YInCO (R-3m)

This crystal was derived from YAlCO (R-3m) by replacing Al by In.

How was it computed?
The geometry is from PBEsol (Quantum ESPRESSO, 50 Ry cutoff) under symmetry constraints. Single-point runs followed with the hybrid HSE06 (VASP). Values from the machine-learned potential MACE-MPA-0 and r2SCAN (VASP) follow a separate relaxation.

Computing times, on virtual CPUs of a shared Intel Xeon server
Method | k-points | One run
PBEsol (Quantum ESPRESSO) | 8×8×8 | 3.2 min on 4 CPUs
r2SCAN (VASP) | 8×8×8 | not given
HSEsol (VASP) | 5×5×5 | not given
HSE06 (VASP) | 5×5×5 | not given
MACE-MPA-0 | n/a | under 1 s on 1 CPU
One run is the wall time to compute the 8-atom cell from scratch, at fixed geometry with those k-points, plus any analysis of its bands, orbitals and charges, which differs between methods.

The formation energy's elemental references include diamond-cubic C.

What does the calculation predict?
Property | PBEsol | HSE06 | MACE-MPA-0 | r2SCAN
Band gap (eV) | 0.47 | 1.33 | n/a | 0.77
Formation energy (eV/atom) | −1.186 | n/a | −1.147 | −1.376
Volume per atom (Å³) | 15.35 | n/a | 16.35 | 15.70
Bulk modulus (GPa) | 137 | n/a | 124 | n/a
Harmonic-mean electron mass (m_e) | 0.228 | n/a | n/a | 0.259
Harmonic-mean hole mass (m_e) | 0.25 | n/a | n/a | 0.27
Shear modulus (GPa) | 74 | n/a | 54 | n/a
Debye temperature from elasticity (K) | 458 | n/a | 398 | n/a
Highest TO phonon at Γ (cm⁻¹) | 576 | n/a | 541 | n/a

In PBEsol the gap is direct; the valence edge is mainly C p.

What is known of its stability?
At 0 K, PBEsol finds no imaginary vibration at the zone centre.

Where are the atoms?
The crystal is trigonal (R-3m). Its primitive cell in fractional coordinates:
a, b, c = 3.585, 3.585, 11.221 Å; α, β, γ = 99.19°, 99.19°, 60°
C 0.1223 0.1223 0.3669
C 0.8777 0.8777 0.6331
O 0.3031 0.3031 0.9092
O 0.6969 0.6969 0.0908
In 0.2381 0.2381 0.7142
In 0.7619 0.7619 0.2858
Y 0 0 0
Y 0.5 0.5 0.5

In has 3 C at 2.25 and 1 O at 2.15 Å.